Crystal record: Ag3Cu2NiIn2 (Amm2)

This crystal was built from Ag3Cu2NiSn2 (Amm2; itself made from Cu3Sn by substitution) by replacing Sn by In.

Method
Structure relaxed by PBEsol in the program VASP. Relaxed separately: the machine-learned potential PET-OMat-S.

Computing times, on virtual CPUs of a shared server
Method | k-points | One run
PBEsol (VASP) | 8×8×8 | 3.4 min on 4 CPUs
PET-OMat-S | n/a | under 1 s on 1 CPU
One run is the wall time to compute the 8-atom cell from scratch, at fixed geometry with those k-points, plus any analysis of its bands, orbitals and charges, which differs between methods.

The density of states is a broadened average over interpolated bands, and can be 20% or more from the value at the Fermi level itself. The properties listed below are for a state with no moment on Ni.

Properties
Formation energy (eV/atom): PBEsol gives 0.017, PET-OMat-S gives 0.037
Volume per atom (Å³): PBEsol gives 15.54, PET-OMat-S gives 16.42
Bulk modulus (GPa): PET-OMat-S gives 97
Density of states at E_F (states/eV per atom): PBEsol gives 0.37

It has no band gap in PBEsol.

Stability
At 0 K, PET-OMat-S finds no imaginary vibration in a supercell of 64 atoms.

Structure
The crystal is orthorhombic (Amm2). Its primitive cell in extended XYZ format, in Å:
8
Lattice="0 -4.5114 0 -4.9192 0 2.8017 -4.9192 0 -2.8017" pbc="T T T"
Ni -8.206 0 0
Cu -4.116 -2.256 1.501
Cu -4.116 -2.256 -1.501
Ag -5.652 0 1.413
Ag -5.652 0 -1.413
Ag -1.631 -2.256 0
In -6.691 -2.256 0
In -3.289 0 0